Relaxed structures: NaAg2Br2I

Biaxial strain was applied to NaAg2Br2I in the (11-20) plane. Positive strain is tensile. Indices refer to the conventional cell of the ordered crystal (P3m1). The atoms and the rest of the lattice relaxed, so that the only stress is the imposed one.

NaAg2Br2I (P3m1), +1% biaxial strain in the (11-20) plane, relaxed in PBEsol (VASP):
{"group": "Cm", "cell": {"a": 7.364, "b": 4.162, "c": 10.076, "beta": 90.0}, "sites": [["Ag", "2a", 0.3305, 0, 0.682], ["Ag", "2a", 0.4996, 0.5, 0.9914], ["Br", "2a", 0.1667, 0.5, 0.8455], ["Br", "2a", 0.3367, 0, 0.1484], ["I", "2a", 0.4991, 0.5, 0.5205], ["Na", "2a", 0.1674, 0.5, 0.3123]]}

NaAg2Br2I (P3m1), +2% biaxial strain in the (11-20) plane, relaxed in PBEsol (VASP):
{"group": "Cm", "cell": {"a": 7.437, "b": 4.118, "c": 10.176, "beta": 90.0}, "sites": [["Ag", "2a", 0.3268, 0, 0.6815], ["Ag", "2a", 0.4986, 0.5, 0.9905], ["Br", "2a", 0.1676, 0.5, 0.8459], ["Br", "2a", 0.3407, 0, 0.1487], ["I", "2a", 0.4979, 0.5, 0.5213], ["Na", "2a", 0.1685, 0.5, 0.3122]]}

NaAg2Br2I (P3m1), +3% biaxial strain in the (11-20) plane, relaxed in PBEsol (VASP):
{"group": "Cm", "cell": {"a": 7.51, "b": 4.077, "c": 10.276, "beta": 90.0}, "sites": [["Ag", "2a", 0.3208, 0, 0.6803], ["Ag", "2a", 0.4973, 0.5, 0.9891], ["Br", "2a", 0.1701, 0.5, 0.8469], ["Br", "2a", 0.3464, 0, 0.1496], ["I", "2a", 0.4953, 0.5, 0.5223], ["Na", "2a", 0.17, 0.5, 0.3118]]}

NaAg2Br2I (P3m1), +3% biaxial strain in the (11-20) plane, other dimensions held, relaxed in PBEsol (VASP):
{"group": "Cm", "cell": {"a": 7.51, "b": 4.21, "c": 10.276, "beta": 90.0}, "sites": [["Ag", "2a", 0.3249, 0, 0.6804], ["Ag", "2a", 0.4984, 0.5, 0.9872], ["Br", "2a", 0.1692, 0.5, 0.8481], ["Br", "2a", 0.3425, 0, 0.1479], ["I", "2a", 0.4956, 0.5, 0.5263], ["Na", "2a", 0.1695, 0.5, 0.3101]]}
